Crystal record: Ti3TaRu2 (P4/mmm)

The starting structure is a calculated one from the Alexandria database (agm005771030).

We optimised the atoms and lattice with plane-wave r2SCAN in our DFT code, keeping the symmetry. We then ran the hybrid HSE06 (our DFT code) on the result. For comparison we relaxed it with PBEsol (our DFT code) and the machine-learned potential SevenNet-l3i5.

Computing times, on virtual CPUs of a shared AMD EPYC server
Method | k-points | One run
r2SCAN (our DFT code) | 11×11×4 | 33 s on 1 CPU
r2SCAN (VASP) | 11×11×4 | not given
PBEsol (our DFT code) | 11×11×4 | 21 s on 1 CPU
r2SCAN+SOC (our DFT code) | 11×11×4 | 61 s on 1 CPU
HSE06 (our DFT code) | 10×10×4 | 44 s on 4 CPUs
SevenNet-l3i5 | n/a | under 1 s on 1 CPU
One run is the wall time to compute the 6-atom cell from scratch, at fixed geometry with those k-points, plus any analysis of its bands, orbitals and charges, which differs between methods.

HSE06 tends to make a metal's bands too wide and its moments too large, so a GGA is often nearer to measurement. The density of states is a broadened average over interpolated bands, and can be 20% or more from the value at the Fermi level itself.

The crystal is tetragonal (P4/mmm). Its primitive cell in POSCAR format:
Ti3TaRu2
1.0
3.0731 0 0
0 3.0731 0
0 0 9.7931
Ti Ru Ta
3 2 1
Direct
0 0 0
0 0 0.3109
0 0 0.6891
0.5 0.5 0.1567
0.5 0.5 0.8433
0.5 0.5 0.5

At 0 K, PBEsol finds no imaginary vibration at the zone centre.

Formation energy (eV/atom): r2SCAN gives −0.554, PBEsol gives −0.497, SevenNet-l3i5 gives −0.504
Volume per atom (Å³): r2SCAN gives 15.41, PBEsol gives 15.04, SevenNet-l3i5 gives 15.66
Bulk modulus (GPa): PBEsol gives 201, SevenNet-l3i5 gives 202
Density of states at E_F (states/eV per atom): r2SCAN gives 0.64, HSE06 gives 0.55, PBEsol gives 0.64
Shear modulus (GPa): PBEsol gives 94, SevenNet-l3i5 gives 44
Debye temperature from elasticity (K): PBEsol gives 420, SevenNet-l3i5 gives 293
Highest phonon at Γ (cm⁻¹): PBEsol gives 345, SevenNet-l3i5 gives 303

It has no band gap in r2SCAN, and the states at the Fermi level are mainly Ti d and Ta d. It has none in HSE06 either.